Relaxed structures: BaPt2GeBi

Films of BaPt2GeBi with (100) faces were cut to different thicknesses. Each has the bulk's composition, and bare surfaces. Indices refer to the conventional cell of the ordered crystal (P21/m). The in-plane lattice was held at the bulk's, and all atoms relaxed.

BaPt2GeBi (P21/m), relaxed in r2SCAN+SOC:
{"group": "P2_1/m", "cell": {"a": 4.811, "b": 4.691, "c": 10.402, "beta": 90.82}, "sites": [["Ba", "2e", 0.2399, 0.75, 0.2664], ["Bi", "2e", 0.2534, 0.25, 0.0003], ["Ge", "2e", 0.2186, 0.75, 0.5996], ["Pt", "2e", 0.2461, 0.75, 0.8363], ["Pt", "2e", 0.3023, 0.25, 0.5057]]}

The (100) surface of BaPt2GeBi (P21/m), 4.8 Å film, relaxed in r2SCAN:
10
Lattice="4.6956 0 0 0 10.4026 0 0 0 15.7302" pbc="T T F"
Ba 3.522 2.908 6.4
Bi 1.174 9.897 6.601
Ge 3.522 6.337 6.672
Pt 1.174 5.396 7.005
Pt 3.522 8.691 7.378
Pt 1.174 1.638 8.352
Pt 3.522 4.933 8.726
Bi 3.522 0.432 9.13
Ge 1.174 3.992 9.058
Ba 1.174 7.421 9.33

The (100) surface of BaPt2GeBi (P21/m), 4.8 Å film, relaxed in PBEsol:
10
Lattice="4.6606 0 0 0 10.2939 0 0 0 15.7302" pbc="T T F"
Ba 3.495 2.886 6.437
Ge 3.495 6.276 6.647
Bi 1.165 9.804 6.576
Pt 1.165 5.327 7.009
Pt 3.495 8.611 7.376
Pt 1.165 1.61 8.354
Pt 3.495 4.894 8.722
Ge 1.165 3.944 9.083
Bi 3.495 0.417 9.155
Ba 1.165 7.335 9.293

The (100) surface of BaPt2GeBi (P21/m), 4.8 Å film, relaxed in r2SCAN+SOC:
10
Lattice="4.6906 0 0 0 10.402 0 0 0 15.7302" pbc="T T F"
Ba 3.518 2.905 6.378
Bi 1.173 9.857 6.55
Ge 3.518 6.381 6.717
Pt 1.173 5.434 7.02
Pt 3.518 8.708 7.465
Pt 1.173 1.62 8.265
Pt 3.518 4.894 8.71
Ge 1.173 3.948 9.013
Bi 3.518 0.471 9.181
Ba 1.173 7.423 9.352

The (100) surface of BaPt2GeBi (P21/m), 9.5 Å film, relaxed in r2SCAN+SOC:
20
Lattice="4.6906 0 0 0 10.402 0 0 0 20.4993" pbc="T T F"
Bi 1.173 10.149 6.284
Ba 3.518 2.861 6.514
Ge 3.518 6.293 6.771
Pt 3.518 8.711 6.891
Pt 1.173 5.358 7.13
Pt 1.173 1.597 8.542
Bi 3.518 0.097 8.924
Ge 1.173 3.97 9.111
Pt 3.518 5.144 9.111
Ba 1.173 7.713 9.153
Ba 3.518 2.542 11.346
Pt 1.173 5.111 11.389
Ge 3.518 6.284 11.389
Bi 1.173 10.158 11.575
Pt 3.518 8.658 11.957
Pt 3.518 4.897 13.369
Pt 1.173 1.543 13.608
Ge 1.173 3.961 13.728
Ba 1.173 7.393 13.986
Bi 3.518 0.105 14.215

The (100) surface of BaPt2GeBi (P21/m), 14.3 Å film, relaxed in r2SCAN:
30
Lattice="4.6956 0 0 0 10.4026 0 0 0 25.2685" pbc="T T F"
Bi 1.174 10.157 6.372
Ba 3.522 2.817 6.526
Ge 3.522 6.273 6.614
Pt 3.522 8.71 6.855
Pt 1.174 5.333 7.051
Pt 1.174 1.591 8.71
Pt 3.522 5.095 8.89
Bi 3.522 0.034 8.956
Ge 1.174 4.043 9.146
Ba 1.174 7.607 9.145
Ge 3.522 6.163 11.308
Ba 3.522 2.677 11.376
Bi 1.174 10.316 11.403
Pt 3.522 8.634 11.531
Pt 1.174 5.149 11.696
Pt 3.522 5.032 13.572
Pt 1.174 1.547 13.737
Ba 1.174 7.505 13.893
Bi 3.522 10.268 13.866
Ge 1.174 4.018 13.96
Ba 3.522 2.574 16.123
Ge 3.522 6.138 16.123
Bi 1.174 10.147 16.312
Pt 1.174 5.087 16.378
Pt 3.522 8.59 16.559
Pt 3.522 4.848 18.218
Pt 1.174 1.471 18.414
Ge 1.174 3.908 18.654
Ba 1.174 7.364 18.743
Bi 3.522 0.024 18.897

The (100) surface of BaPt2GeBi (P21/m), 14.3 Å film, relaxed in PBEsol:
30
Lattice="4.6606 0 0 0 10.2939 0 0 0 25.2685" pbc="T T F"
Bi 1.165 10.07 6.434
Ba 3.495 2.767 6.637
Ge 3.495 6.192 6.649
Pt 3.495 8.621 6.874
Pt 1.165 5.248 7.119
Pt 1.165 1.538 8.805
Pt 3.495 5.033 8.925
Bi 3.495 10.288 9.013
Ge 1.165 3.982 9.235
Ba 1.165 7.519 9.154
Ge 3.495 6.11 11.305
Ba 3.495 2.641 11.423
Bi 1.165 10.234 11.407
Pt 3.495 8.576 11.485
Pt 1.165 5.077 11.693
Pt 3.495 4.998 13.575
Pt 1.165 1.499 13.783
Ba 1.165 7.434 13.846
Bi 3.495 10.135 13.861
Ge 1.165 3.965 13.963
Ge 3.495 6.093 16.033
Ba 3.495 2.556 16.114
Pt 1.165 5.042 16.343
Bi 1.165 10.081 16.255
Pt 3.495 8.536 16.464
Pt 3.495 4.827 18.15
Pt 1.165 1.454 18.395
Ge 1.165 3.883 18.619
Ba 1.165 7.308 18.631
Bi 3.495 0.004 18.835

The (100) surface of BaPt2GeBi (P21/m), 14.3 Å film, relaxed in r2SCAN+SOC:
30
Lattice="4.6906 0 0 0 10.402 0 0 0 25.2685" pbc="T T F"
Bi 1.173 10.14 6.332
Ba 3.518 2.814 6.563
Ge 3.518 6.272 6.629
Pt 3.518 8.694 6.843
Pt 1.173 5.329 7.073
Pt 1.173 1.607 8.738
Bi 3.518 0.041 8.935
Pt 3.518 5.101 8.915
Ba 1.173 7.629 9.137
Ge 1.173 4.042 9.168
Ge 3.518 6.17 11.319
Ba 3.518 2.66 11.383
Bi 1.173 10.315 11.403
Pt 3.518 8.628 11.516
Pt 1.173 5.14 11.682
Pt 3.518 5.04 13.586
Pt 1.173 1.553 13.753
Ge 1.173 4.01 13.95
Ba 1.173 7.521 13.886
Bi 3.518 10.267 13.866
Ba 3.518 2.551 16.131
Ge 3.518 6.139 16.101
Bi 1.173 10.14 16.334
Pt 1.173 5.079 16.353
Pt 3.518 8.573 16.531
Pt 3.518 4.852 18.196
Pt 1.173 1.486 18.425
Ge 1.173 3.908 18.639
Ba 1.173 7.367 18.706
Bi 3.518 0.041 18.936

The (100) surface of BaPt2GeBi (P21/m), 19.1 Å film, relaxed in r2SCAN:
40
Lattice="4.6956 0 0 0 10.4026 0 0 0 30.0376" pbc="T T F"
Bi 1.174 10.153 6.33
Ba 3.522 2.792 6.516
Ge 3.522 6.262 6.636
Pt 3.522 8.7 6.826
Pt 1.174 5.314 7.063
Pt 1.174 1.563 8.698
Bi 3.522 0.011 8.936
Pt 3.522 5.075 8.902
Ge 1.174 4.006 9.142
Ba 1.174 7.61 9.131
Ge 3.522 6.161 11.308
Ba 3.522 2.66 11.371
Bi 1.174 10.331 11.378
Pt 3.522 8.621 11.495
Pt 1.174 5.123 11.615
Pt 3.522 5.014 13.566
Pt 1.174 1.559 13.761
Bi 3.522 10.268 13.823
Ge 1.174 4.029 13.945
Ba 1.174 7.49 13.869
Ge 3.522 6.078 16.093
Ba 3.522 2.618 16.168
Bi 1.174 10.242 16.214
Pt 3.522 8.548 16.276
Pt 1.174 5.093 16.471
Pt 3.522 4.984 18.422
Pt 1.174 1.486 18.543
Ge 1.174 3.946 18.73
Ba 1.174 7.447 18.666
Bi 3.522 10.179 18.659
Ba 3.522 2.497 20.907
Ge 3.522 6.102 20.895
Pt 1.174 5.032 21.135
Bi 1.174 10.096 21.101
Pt 3.522 8.544 21.34
Pt 3.522 4.793 22.975
Pt 1.174 1.407 23.212
Ge 1.174 3.845 23.401
Ba 1.174 7.316 23.522
Bi 3.522 10.357 23.708

The (100) surface of BaPt2GeBi (P21/m), 19.1 Å film, relaxed in PBEsol:
40
Lattice="4.6606 0 0 0 10.2939 0 0 0 30.0376" pbc="T T F"
Bi 1.165 10.064 6.415
Ba 3.495 2.75 6.634
Ge 3.495 6.184 6.686
Pt 3.495 8.613 6.871
Pt 1.165 5.235 7.139
Pt 1.165 1.521 8.798
Pt 3.495 5.014 8.953
Bi 3.495 10.276 9.011
Ge 1.165 3.953 9.241
Ba 1.165 7.518 9.163
Ge 3.495 6.111 11.323
Ba 3.495 2.636 11.424
Bi 1.165 10.24 11.405
Pt 3.495 8.564 11.486
Pt 1.165 5.069 11.662
Pt 3.495 4.97 13.578
Pt 1.165 1.526 13.801
Bi 3.495 10.156 13.831
Ba 1.165 7.419 13.866
Ge 1.165 3.986 13.988
Ge 3.495 6.016 16.049
Ba 3.495 2.583 16.172
Pt 3.495 8.476 16.236
Bi 1.165 10.139 16.207
Pt 1.165 5.031 16.46
Pt 3.495 4.932 18.375
Pt 1.165 1.438 18.551
Ba 1.165 7.366 18.614
Bi 3.495 10.056 18.633
Ge 1.165 3.891 18.715
Ge 3.495 6.049 20.796
Ba 3.495 2.484 20.875
Bi 1.165 10.019 21.027
Pt 1.165 4.988 21.084
Pt 3.495 8.48 21.239
Pt 3.495 4.767 22.898
Pt 1.165 1.389 23.166
Ge 1.165 3.817 23.351
Ba 1.165 7.251 23.403
Bi 3.495 10.232 23.622

The (100) surface of BaPt2GeBi (P21/m), 19.1 Å film, relaxed in r2SCAN+SOC:
40
Lattice="4.6906 0 0 0 10.402 0 0 0 30.0376" pbc="T T F"
Bi 1.173 10.135 6.303
Ba 3.518 2.797 6.55
Ge 3.518 6.262 6.635
Pt 3.518 8.683 6.817
Pt 1.173 5.311 7.073
Pt 1.173 1.587 8.731
Bi 3.518 0.025 8.912
Pt 3.518 5.089 8.913
Ba 1.173 7.628 9.12
Ge 1.173 4.018 9.165
Ge 3.518 6.167 11.306
Ba 3.518 2.649 11.374
Bi 1.173 10.325 11.383
Pt 3.518 8.618 11.476
Pt 1.173 5.118 11.625
Pt 3.518 5.019 13.565
Pt 1.173 1.57 13.783
Bi 3.518 10.276 13.814
Ba 1.173 7.498 13.867
Ge 1.173 4.03 13.952
Ge 3.518 6.077 16.085
Ba 3.518 2.608 16.171
Bi 1.173 10.232 16.224
Pt 3.518 8.537 16.254
Pt 1.173 5.088 16.473
Pt 3.518 4.989 18.413
Pt 1.173 1.488 18.562
Ge 1.173 3.94 18.731
Ba 1.173 7.457 18.664
Bi 3.518 10.183 18.654
Ba 3.518 2.478 20.917
Ge 3.518 6.089 20.873
Pt 1.173 5.018 21.125
Bi 1.173 10.082 21.126
Pt 3.518 8.519 21.306
Pt 3.518 4.796 22.964
Pt 1.173 1.423 23.221
Ge 1.173 3.845 23.403
Ba 1.173 7.31 23.488
Bi 3.518 10.373 23.735
